Computed properties of BaGa2Al2O7 (R32)

BaGa2Al2O7 was built from BaGa2B2O7 (R32) by replacing B by Al.

HSE06: hybrid DFT (VASP), gave the structure
r2SCAN: meta-GGA DFT (VASP), relaxed for itself
SevenNet-l3i5: machine-learned potential, relaxed for itself
LAK: meta-GGA DFT (VASP), at the HSE06 geometry

Computing times, on virtual CPUs of a shared Intel Xeon server
Method | k-points | One run
HSE06 (VASP) | 3×3×3 | 5.4 min on 16 CPUs
r2SCAN (VASP) | 6×6×6 | 5.1 min on 2 CPUs
LAK (VASP) | 6×6×6 | 16 min on 1 CPU
SevenNet-l3i5 | n/a | under 1 s on 1 CPU
One run is the wall time to compute the 12-atom cell from scratch, at fixed geometry with those k-points, plus any analysis of its bands, orbitals and charges, which differs between methods. Semilocal runs correct the energies, forces and stresses of HSE06 (VASP) for a coarse k-mesh, and a single run's time leaves them out.

A machine-learned potential finds that this structure, once disturbed, distorts and gains at least 150 meV per atom. The HSE06 k-mesh is coarse, which can put its gap about 0.05 eV off.

Property | HSE06 | r2SCAN | SevenNet-l3i5 | LAK
Band gap (eV) | 4.42 | 3.27 | n/a | 3.11
Formation energy (eV/atom) | −2.437 | −2.535 | −2.298 | n/a
Volume per atom (Å³) | 18.19 | 18.20 | 18.85 | n/a
Harmonic-mean electron mass (m_e) | 0.471 | 0.471 | n/a | 0.470

In HSE06 the gap is nearly direct; the conduction edge is mainly O s and Ga s.

At 0 K, SevenNet-l3i5 finds it unstable, with imaginary vibration at the zone centre (down to 83i cm⁻¹).

data_BaGa2Al2O7
_symmetry_space_group_name_H-M 'R32'
_symmetry_Int_Tables_number 155
_cell_length_a 5.509
_cell_length_b 5.509
_cell_length_c 24.916
_cell_angle_alpha 90
_cell_angle_beta 90
_cell_angle_gamma 120
loop_
_atom_site_label
_atom_site_fract_x
_atom_site_fract_y
_atom_site_fract_z
Al1 0 0 0.2604
O1 0 0 0.5
O2 0.3962 0.0021 0.0664
Ga1 0 0 0.4292
Ba1 0 0 0

Ba has 6 O at 2.73 Å; Al has 3 O at 1.69 Å; Ga has 4 O at 1.76 to 1.85 Å.